Relaxed structures: La3Au3Bi4

In La3Au3Bi4, one Bi atom in 16 was replaced by Ge or Se. All runs used one cell of 40 atoms, in which the atoms and the lattice relaxed.

La3Au3Bi4 (I-43d), relaxed in r2SCAN+SOC:
{"group": "I-43d", "cell": {"a": 10.387}, "sites": [["Au", "12b", 0, 0.25, 0.875], ["Bi", "16c", 0.0863, 0.0863, 0.0863], ["La", "12a", 0, 0.25, 0.375]]}

Ge substituting for Bi in La3Au3Bi4 (I-43d), 1 in 16, relaxed in r2SCAN:
{"group": "R3", "cell": {"a": 14.639, "c": 18.016}, "sites": [["Au", "9b", 0.1658, 0.4563, 0.9582], ["Au", "9b", 0.1667, 0.7099, 0.7097], ["Au", "9b", 0.169, 0.7108, 0.2069], ["Au", "9b", 0.1783, 0.4783, 0.4589], ["Bi", "3a", 0, 0, 0.0861], ["Bi", "3a", 0, 0, 0.3375], ["Bi", "3a", 0, 0, 0.5864], ["Bi", "9b", 0.106, 0.3873, 0.8052], ["Bi", "9b", 0.109, 0.3919, 0.3059], ["Bi", "9b", 0.1092, 0.7186, 0.0545], ["Bi", "9b", 0.1097, 0.7197, 0.5547], ["Ge", "3a", 0, 0, 0.8344], ["La", "9b", 0.0392, 0.8322, 0.7083], ["La", "9b", 0.0409, 0.8325, 0.209], ["La", "9b", 0.042, 0.2025, 0.9558], ["La", "9b", 0.0444, 0.212, 0.4581]]}

Ge substituting for Bi in La3Au3Bi4 (I-43d), 1 in 16, relaxed in PBEsol:
{"group": "R3", "cell": {"a": 14.45, "c": 17.782}, "sites": [["Au", "9b", 0.1657, 0.4565, 0.9582], ["Au", "9b", 0.1664, 0.7094, 0.7095], ["Au", "9b", 0.1687, 0.7104, 0.2071], ["Au", "9b", 0.1772, 0.4761, 0.4591], ["Bi", "3a", 0, 0, 0.0881], ["Bi", "3a", 0, 0, 0.3395], ["Bi", "3a", 0, 0, 0.5886], ["Bi", "9b", 0.1051, 0.3887, 0.8043], ["Bi", "9b", 0.1076, 0.3934, 0.3053], ["Bi", "9b", 0.1081, 0.7161, 0.0538], ["Bi", "9b", 0.1084, 0.717, 0.5541], ["Ge", "3a", 0, 0, 0.8357], ["La", "9b", 0.0392, 0.8321, 0.7084], ["La", "9b", 0.0411, 0.8327, 0.2089], ["La", "9b", 0.0414, 0.2025, 0.9559], ["La", "9b", 0.0444, 0.2119, 0.4581]]}

Ge substituting for Bi in La3Au3Bi4 (I-43d), 1 in 16, relaxed in r2SCAN+SOC:
{"group": "R3", "cell": {"a": 14.623, "c": 18.008}, "sites": [["Au", "9b", 0.1659, 0.4559, 0.9582], ["Au", "9b", 0.1668, 0.7101, 0.7096], ["Au", "9b", 0.1689, 0.7112, 0.2072], ["Au", "9b", 0.1785, 0.4788, 0.4588], ["Bi", "3a", 0, 0, 0.0869], ["Bi", "3a", 0, 0, 0.3368], ["Bi", "3a", 0, 0, 0.5851], ["Bi", "9b", 0.1065, 0.3876, 0.805], ["Bi", "9b", 0.1084, 0.3909, 0.3064], ["Bi", "9b", 0.1092, 0.7189, 0.0547], ["Bi", "9b", 0.11, 0.7202, 0.5545], ["Ge", "3a", 0, 0, 0.8359], ["La", "9b", 0.039, 0.8328, 0.7081], ["La", "9b", 0.0416, 0.8333, 0.2088], ["La", "9b", 0.0422, 0.2014, 0.9552], ["La", "9b", 0.0441, 0.2122, 0.4587]]}

Ge substituting for Bi in La3Au3Bi4 (I-43d), 1 in 16, relaxed in HSE06:
{"group": "R3", "cell": {"a": 14.592, "c": 17.944}, "sites": [["Au", "9b", 0.166, 0.4565, 0.9584], ["Au", "9b", 0.1667, 0.7098, 0.7094], ["Au", "9b", 0.1683, 0.7103, 0.2076], ["Au", "9b", 0.1767, 0.4744, 0.4592], ["Bi", "3a", 0, 0, 0.0858], ["Bi", "3a", 0, 0, 0.3371], ["Bi", "3a", 0, 0, 0.5859], ["Bi", "9b", 0.1063, 0.3876, 0.8049], ["Bi", "9b", 0.1086, 0.3916, 0.3058], ["Bi", "9b", 0.1089, 0.7184, 0.0548], ["Bi", "9b", 0.1094, 0.719, 0.5547], ["Ge", "3a", 0, 0, 0.8323], ["La", "9b", 0.0401, 0.8335, 0.7082], ["La", "9b", 0.0416, 0.8334, 0.2087], ["La", "9b", 0.0417, 0.2034, 0.9562], ["La", "9b", 0.044, 0.212, 0.4585]]}

Se substituting for Bi in La3Au3Bi4 (I-43d), 1 in 16, relaxed in r2SCAN:
{"group": "R3", "cell": {"a": 14.689, "c": 17.989}, "sites": [["Au", "9b", 0.1644, 0.4502, 0.4601], ["Au", "9b", 0.1658, 0.7076, 0.2089], ["Au", "9b", 0.1663, 0.4568, 0.9586], ["Au", "9b", 0.1666, 0.709, 0.7083], ["Bi", "3a", 0, 0, 0.0851], ["Bi", "3a", 0, 0, 0.3357], ["Bi", "3a", 0, 0, 0.5861], ["Bi", "9b", 0.1079, 0.7167, 0.5559], ["Bi", "9b", 0.1082, 0.7176, 0.0548], ["Bi", "9b", 0.1095, 0.3915, 0.3039], ["Bi", "9b", 0.1104, 0.3913, 0.8047], ["La", "9b", 0.0406, 0.2071, 0.458], ["La", "9b", 0.0416, 0.2065, 0.9571], ["La", "9b", 0.0421, 0.834, 0.2085], ["La", "9b", 0.0431, 0.8374, 0.7105], ["Se", "3a", 0, 0, 0.8253]]}

Se substituting for Bi in La3Au3Bi4 (I-43d), 1 in 16, relaxed in PBEsol:
{"group": "R3", "cell": {"a": 14.482, "c": 17.763}, "sites": [["Au", "9b", 0.1663, 0.4567, 0.9586], ["Au", "9b", 0.1663, 0.7081, 0.2086], ["Au", "9b", 0.1664, 0.4539, 0.46], ["Au", "9b", 0.1667, 0.7089, 0.7085], ["Bi", "3a", 0, 0, 0.0882], ["Bi", "3a", 0, 0, 0.3384], ["Bi", "3a", 0, 0, 0.5881], ["Bi", "9b", 0.1062, 0.7137, 0.5549], ["Bi", "9b", 0.1067, 0.7145, 0.0541], ["Bi", "9b", 0.1076, 0.393, 0.3034], ["Bi", "9b", 0.1082, 0.3924, 0.8041], ["La", "9b", 0.0412, 0.2084, 0.458], ["La", "9b", 0.0415, 0.2059, 0.9571], ["La", "9b", 0.0419, 0.8339, 0.2086], ["La", "9b", 0.0431, 0.8367, 0.7098], ["Se", "3a", 0, 0, 0.8283]]}

Se substituting for Bi in La3Au3Bi4 (I-43d), 1 in 16, relaxed in r2SCAN+SOC:
{"group": "R3", "cell": {"a": 14.669, "c": 17.977}, "sites": [["Au", "9b", 0.1648, 0.4511, 0.4601], ["Au", "9b", 0.1658, 0.7076, 0.2089], ["Au", "9b", 0.1663, 0.4566, 0.9586], ["Au", "9b", 0.1667, 0.7091, 0.7083], ["Bi", "3a", 0, 0, 0.0853], ["Bi", "3a", 0, 0, 0.336], ["Bi", "3a", 0, 0, 0.5863], ["Bi", "9b", 0.1079, 0.7163, 0.5558], ["Bi", "9b", 0.108, 0.7173, 0.0548], ["Bi", "9b", 0.1092, 0.3916, 0.3039], ["Bi", "9b", 0.1102, 0.3914, 0.8046], ["La", "9b", 0.0407, 0.2073, 0.458], ["La", "9b", 0.0417, 0.2064, 0.957], ["La", "9b", 0.0421, 0.834, 0.2086], ["La", "9b", 0.043, 0.8373, 0.7103], ["Se", "3a", 0, 0, 0.8258]]}

Se substituting for Bi in La3Au3Bi4 (I-43d), 1 in 16, relaxed in HSE06:
{"group": "R3", "cell": {"a": 14.625, "c": 17.915}, "sites": [["Au", "9b", 0.1657, 0.4527, 0.4601], ["Au", "9b", 0.166, 0.7076, 0.2088], ["Au", "9b", 0.1664, 0.4572, 0.9585], ["Au", "9b", 0.1666, 0.7088, 0.7084], ["Bi", "3a", 0, 0, 0.0864], ["Bi", "3a", 0, 0, 0.337], ["Bi", "3a", 0, 0, 0.5871], ["Bi", "9b", 0.1074, 0.7155, 0.5553], ["Bi", "9b", 0.1079, 0.7165, 0.0544], ["Bi", "9b", 0.1088, 0.3921, 0.3039], ["Bi", "9b", 0.1091, 0.3914, 0.8045], ["La", "9b", 0.0409, 0.2077, 0.458], ["La", "9b", 0.0416, 0.207, 0.9575], ["La", "9b", 0.0418, 0.8336, 0.2085], ["La", "9b", 0.043, 0.8365, 0.71], ["Se", "3a", 0, 0, 0.8264]]}
